Relaxed structures: InBr

Hydrostatic pressure was applied to InBr. The atoms and the lattice relaxed at each pressure.

InBr (Cmcm), at 1.5 GPa, relaxed in r2SCAN (VASP):
{"group": "Cmcm", "cell": {"a": 4.482, "b": 12.083, "c": 4.479}, "sites": [["Br", "4c", 0, 0.1514, 0.75], ["In", "4c", 0, 0.3974, 0.75]]}

InBr (Cmcm), at 3 GPa, relaxed in r2SCAN (VASP):
{"group": "Cmcm", "cell": {"a": 4.401, "b": 11.886, "c": 4.414}, "sites": [["Br", "4c", 0, 0.1515, 0.25], ["In", "4c", 0, 0.3999, 0.25]]}

InBr (Cmcm), at 4.5 GPa, relaxed in r2SCAN (VASP):
{"group": "Cmcm", "cell": {"a": 4.324, "b": 11.745, "c": 4.371}, "sites": [["Br", "4c", 0, 0.1519, 0.25], ["In", "4c", 0, 0.4016, 0.25]]}
